Relaxed structures: SrZn2F6

In SrZn2F6, a fraction x of the Zn atoms was replaced by Mg. Every composition used one cell of 9 atoms with 2 of these sites, and the atoms and the lattice relaxed.

SrZn2F6 (P-31m), relaxed in BEEF-vdW (VASP):
{"group": "P-31m", "cell": {"a": 5.459, "c": 5.276}, "sites": [["F", "6k", 0, 0.3642, 0.284], ["Sr", "1a", 0, 0, 0], ["Zn", "2d", "1/3", "2/3", 0.5]]}

SrZn2F6 (P-31m), relaxed in LDA+U (Quantum ESPRESSO):
{"group": "P-31m", "cell": {"a": 5.235, "c": 5.084}, "sites": [["F", "6k", 0, 0.3643, 0.2818], ["Sr", "1a", 0, 0, 0], ["Zn", "2d", "1/3", "2/3", 0.5]]}

SrZn2F6 (P-31m), relaxed in CAM-B3LYP (VASP):
{"group": "P-31m", "cell": {"a": 5.352, "c": 5.204}, "sites": [["F", "6k", 0, 0.3639, 0.2862], ["Sr", "1a", 0, 0, 0], ["Zn", "2d", "1/3", "2/3", 0.5]]}

SrMgZnF6 (P312), relaxed in BEEF-vdW (VASP):
{"group": "P312", "cell": {"a": 5.404, "c": 5.265}, "sites": [["F", "6l", 0.008, 0.37, 0.2872], ["Mg", "1d", "1/3", "2/3", 0.5], ["Sr", "1a", 0, 0, 0], ["Zn", "1f", "2/3", "1/3", 0.5]]}

SrMgZnF6 (P312), relaxed in LDA+U (Quantum ESPRESSO):
{"group": "P312", "cell": {"a": 5.194, "c": 5.079}, "sites": [["F", "6l", 0.0067, 0.3688, 0.2849], ["Mg", "1d", "1/3", "2/3", 0.5], ["Sr", "1a", 0, 0, 0], ["Zn", "1f", "2/3", "1/3", 0.5]]}

SrMgZnF6 (P312), relaxed in CAM-B3LYP (VASP):
{"group": "P312", "cell": {"a": 5.287, "c": 5.198}, "sites": [["F", "6l", 0.0081, 0.37, 0.2891], ["Mg", "1d", "1/3", "2/3", 0.5], ["Sr", "1a", 0, 0, 0], ["Zn", "1f", "2/3", "1/3", 0.5]]}
